Relaxed structures: Au5InSn6

The amount of Pb in Au5InSn6 was varied, by putting it in place of one Sn atom (next to 6 Au) in cells of 24 and 12 atoms. In each cell the atoms and the lattice relaxed.

Au5InSn6 (C2/m), relaxed in SCAN (VASP):
{"group": "C2/m", "cell": {"a": 22.92, "b": 4.407, "c": 5.552, "beta": 91.4}, "sites": [["Au", "2b", 0, 0.5, 0], ["Au", "4i", 0.1695, 0, 0.9854], ["Au", "4i", 0.1702, 0, 0.4845], ["In", "2d", 0, 0.5, 0.5], ["Sn", "4i", 0.061, 0, 0.2], ["Sn", "4i", 0.1182, 0.5, 0.7459], ["Sn", "4i", 0.2218, 0.5, 0.2411]]}

Au5InSn6 (C2/m), relaxed in PBE (CP2K):
{"group": "C2/m", "cell": {"a": 23.543, "b": 4.533, "c": 5.669, "beta": 90.99}, "sites": [["Au", "2b", 0, 0.5, 0], ["Au", "4i", 0.1684, 0, 0.49], ["Au", "4i", 0.1704, 0, 0.9904], ["In", "2d", 0, 0.5, 0.5], ["Sn", "4i", 0.061, 0, 0.2066], ["Sn", "4i", 0.1172, 0.5, 0.7518], ["Sn", "4i", 0.2217, 0.5, 0.2477]]}

Pb substituting for Sn (next to 6 Au) in Au5InSn6 (C2/m), 8.33% Pb, relaxed in PBEsol (VASP):
24
Lattice="0.1051 4.4252 5.5559 -0.0468 4.4274 -5.5581 -11.5639 -2.2893 -0.1561" pbc="T T T"
Sn -1.443 4.44 -4.444
In -11.561 -0.048 -2.939
Au -3.845 4.493 -2.883
Au -7.764 2.17 -2.813
In -0.012 6.614 -2.779
Sn -6.434 -0.058 -1.475
Sn -2.684 2.174 -1.505
Sn -6.395 4.377 -1.469
Sn -10.151 2.136 -1.257
Sn -2.659 6.602 -1.333
Au -11.546 -0.081 -0.157
Au -3.927 0.059 -0.123
Au -3.878 4.309 -0.117
Au -7.634 6.602 -0.069
Au -7.595 2.16 -0.049
Au 0.04 6.643 0.003
Sn -1.355 4.425 1.14
Sn -8.836 -0.04 1.273
Sn -5.125 2.192 1.321
Sn -8.791 4.389 1.255
Pb -5.063 6.617 1.332
Au -7.629 2.161 2.727
Au -3.766 4.3 2.674
Sn -10.094 2.124 4.231

Pb substituting for Sn (next to 6 Au) in Au5InSn6 (C2/m), 8.33% Pb, relaxed in PBE (CP2K):
24
Lattice="0.1027 4.5498 5.6694 -0.0368 4.5491 -5.6695 -11.85 -2.3611 -0.1431" pbc="T T T"
Sn -1.462 4.564 -4.529
In -11.846 -0.064 -2.984
Au -7.94 2.22 -2.855
Au -3.943 4.606 -2.937
In 0.012 6.802 -2.837
Sn -6.595 -0.067 -1.486
Sn -2.756 2.233 -1.52
Sn -6.554 4.49 -1.482
Sn -2.723 6.784 -1.38
Sn -10.403 2.186 -1.263
Au -4.011 0.046 -0.121
Au -3.963 4.441 -0.116
Au -7.826 6.774 -0.056
Au -7.79 2.216 -0.035
Au 0.017 2.273 -0.003
Au 0.035 6.825 0.001
Sn -1.384 4.547 1.161
Sn -9.038 -0.047 1.314
Sn -5.241 2.254 1.343
Sn -9.002 4.504 1.302
Pb -5.185 6.802 1.359
Au -3.869 4.431 2.732
Au -7.806 2.217 2.797
Sn -10.355 2.177 4.35

Pb substituting for Sn (next to 6 Au) in Au5InSn6 (C2/m), 16.7% Pb, relaxed in PBEsol (VASP):
12
Lattice="0 4.4492 0 0.0319 0 5.5671 11.5523 -2.2246 0.0648" pbc="T T T"
Au 3.872 0 0.045
Au 0.004 2.225 0.007
Sn 10.173 2.225 1.204
Sn 2.711 2.225 1.371
Pb 6.414 0 1.459
In 0.018 2.225 2.782
Au 7.808 2.225 2.788
Au 3.801 0 2.856
Sn 5.159 2.225 4.214
Sn 8.909 0 4.268
Sn 1.382 0 4.406
Au 7.686 2.225 5.543

Pb substituting for Sn (next to 6 Au) in Au5InSn6 (C2/m), 16.7% Pb, relaxed in PBE (CP2K):
12
Lattice="0 4.5655 0 0.0355 0 5.6768 11.8664 -2.2828 0.0718" pbc="T T T"
Au 0.001 2.283 0.004
Au 3.967 0 0.057
Sn 10.447 2.283 1.224
Sn 2.786 2.283 1.41
Pb 6.589 0 1.476
In 0.021 2.283 2.835
Au 8.008 2.283 2.839
Au 3.921 0 2.923
Sn 9.154 0 4.346
Sn 5.302 2.283 4.313
Sn 1.424 0 4.504
Au 7.906 2.283 5.648
